Computed properties of NaOsCa2O6 (Fm-3m)

NaOsCa2O6 was derived from LiOsPb2O6 (Fm-3m; itself made from Ba2LiOsO6 by substitution) by replacing Pb by Ca, then replacing Li by Na.

Method
We optimised the atoms and lattice with plane-wave PBE in VASP, keeping the symmetry. For comparison we relaxed it with the machine-learned potential MACE-MPA-0, r2SCAN (our DFT code) and rVV10 (our DFT code).

Computing times, on virtual CPUs of a shared Intel Xeon (Granite Rapids) server
Method | k-points | One run
PBE (VASP) | 7×7×7 | not given
rVV10 (our DFT code) | 7×7×7 | 38 s on 1 CPU
r2SCAN (our DFT code) | 7×7×7 | 1.7 min on 1 CPU
MACE-MPA-0 | n/a | under 1 s on 1 CPU
One run is the wall time to compute the 10-atom cell from scratch, at fixed geometry with those k-points, plus any analysis of its bands, orbitals and charges, which differs between methods.

A machine-learned potential finds that this structure, once disturbed, distorts and gains at least 187 meV per atom. The density of states is a broadened average over interpolated bands, and can be 20% or more from the value at the Fermi level itself. PBE often misses the gap of magnetic compounds like this one. The spins were started parallel, and another order may lie lower.

Structure
data_NaOsCa2O6
_symmetry_space_group_name_H-M 'Fm-3m'
_symmetry_Int_Tables_number 225
_cell_length_a 8.043
_cell_length_b 8.043
_cell_length_c 8.043
_cell_angle_alpha 90
_cell_angle_beta 90
_cell_angle_gamma 90
loop_
_atom_site_label
_atom_site_fract_x
_atom_site_fract_y
_atom_site_fract_z
Na1 0 0 0.5
O1 0 0 0.2344
Os1 0 0 0
Ca1 0.25 0.25 0.25

Properties
Property | Method and value
Formation energy (eV/atom) | PBE gives −1.795, MACE-MPA-0 gives −1.956, r2SCAN gives −1.993, rVV10 gives −2.020
Spin moment per atom (μB) | PBE gives 0.05, r2SCAN gives 0.10, rVV10 gives 0.05
Volume per atom (Å³) | PBE gives 13.01, MACE-MPA-0 gives 13.04, r2SCAN gives 12.48, rVV10 gives 12.80
Density of states at E_F (states/eV per atom) | PBE gives 0.46, r2SCAN gives 0.33, rVV10 gives 0.45

It has no band gap in PBE, and the states at the Fermi level are mainly Os d and O p.

Stability
At 0 K, MACE-MPA-0 finds it unstable, with imaginary vibration at the zone centre (down to 230i cm⁻¹).